Crystal record: Ti2Nb4Ni9 (Cm)

This crystal was modelled from Ti2Ni3 (C2/m) by replacing 66.7% of the Ti by Nb in an ordered pattern.

r2SCAN: meta-GGA DFT (our DFT code), gave the structure
HSE06: hybrid DFT (our DFT code), relaxed for itself
PBEsol: plane-wave DFT (our DFT code), relaxed for itself
PET-OMat-S: machine-learned potential, relaxed for itself

Computing times, on virtual CPUs of a shared AMD EPYC server
Method | k-points | One run
r2SCAN (our DFT code) | 6×6×6 | 2.1 min on 2 CPUs
r2SCAN (VASP) | 6×6×6 | not given
PBEsol (our DFT code) | 6×6×6 | 2.3 min on 1 CPU
TM (VASP) | 6×6×6 | not given
r2SCAN+rVV10 (our DFT code) | 6×6×6 | 78 s on 2 CPUs
HSE06 (our DFT code) | 6×6×6 | 2.1 min on 12 CPUs
HSE12 (our DFT code) | 6×6×6 | 2.9 min on 12 CPUs
PET-OMat-S | n/a | under 1 s on 1 CPU
One run is the wall time to compute the 15-atom cell from scratch, at fixed geometry with those k-points, plus any analysis of its bands, orbitals and charges, which differs between methods.

The properties listed below are for a state with no moment on Ni. HSE06 tends to make a metal's bands too wide and its moments too large, so a GGA is often nearer to measurement. The density of states is a broadened average over interpolated bands, and can be 20% or more from the value at the Fermi level itself.

The crystal is monoclinic (Cm). Its primitive cell in fractional coordinates:
a, b, c = 5.963, 5.977, 6.95 Å; α, β, γ = 64.56°, 115.38°, 89.95°
Nb 0.7836 0.4208 0.0005
Nb 0.1164 0.088 0.6662
Nb 0.4461 0.7524 0.3333
Nb 0.8804 0.9106 0.3333
Ti 0.2209 0.5737 0.9978
Ti 0.5565 0.2381 0.6689
Ni 0.9985 0.0034 0.997
Ni 0.3348 0.6671 0.6697
Ni 0.6612 0.339 0.3333
Ni 0.3962 0.2001 0.9983
Ni 0.7313 0.865 0.6684
Ni 0.0725 0.5305 0.3333
Ni 0.5988 0.8033 0.9988
Ni 0.9333 0.4688 0.6678
Ni 0.2696 0.1394 0.3333

Property | r2SCAN | HSE06 | PBEsol | PET-OMat-S
Formation energy (eV/atom) | −0.175 | −0.122 | −0.216 | −0.192
Volume per atom (Å³) | 13.12 | 13.07 | 12.91 | 13.44
Bulk modulus (GPa) | n/a | n/a | n/a | 177
Density of states within 0.4 eV of E_F (states/eV per atom) | 0.90 | 0.62 | 0.96 | n/a

It has no band gap in r2SCAN, and the states at the Fermi level are mainly Ni d and Nb d. It has none in HSE06 or HSE12 either.

At 0 K, PET-OMat-S finds no imaginary vibration at the zone centre.